Relaxed structures: Ba6Ni5O15

In Ba6Ni5O15, every Ni atom was replaced by Cu, Zn, Pd or Pt. Each began in the structure of Ba6Ni5O15, and the atoms and the lattice relaxed within its symmetry.

Ba6Cu5O15 (R32), spin-polarized, unstable to distortion according to a learned potential, relaxed in PBEsol (VASP):
{"group": "R32", "cell": {"a": 9.882, "c": 12.919}, "sites": [["Ba", "9d", 0, 0.3306, 0], ["Ba", "9e", 0, 0.6452, 0.5], ["Cu", "3b", 0, 0, 0.5], ["Cu", "6c", 0, 0, 0.096], ["Cu", "6c", 0, 0, 0.2918], ["O", "9d", 0, 0.8465, 0], ["O", "18f", 0.0077, 0.1579, 0.1903], ["O", "18f", 0.011, 0.8569, 0.6143]]}

Ba6Zn5O15 (R32), unstable to distortion according to a learned potential, relaxed in PBEsol (VASP):
{"group": "R32", "cell": {"a": 9.862, "c": 13.371}, "sites": [["Ba", "9d", 0, 0.3315, 0], ["Ba", "9e", 0, 0.6439, 0.5], ["O", "9d", 0, 0.8399, 0], ["O", "18f", 0.006, 0.1628, 0.1901], ["O", "18f", 0.0108, 0.8522, 0.6125], ["Zn", "3b", 0, 0, 0.5], ["Zn", "6c", 0, 0, 0.0958], ["Zn", "6c", 0, 0, 0.2914]]}
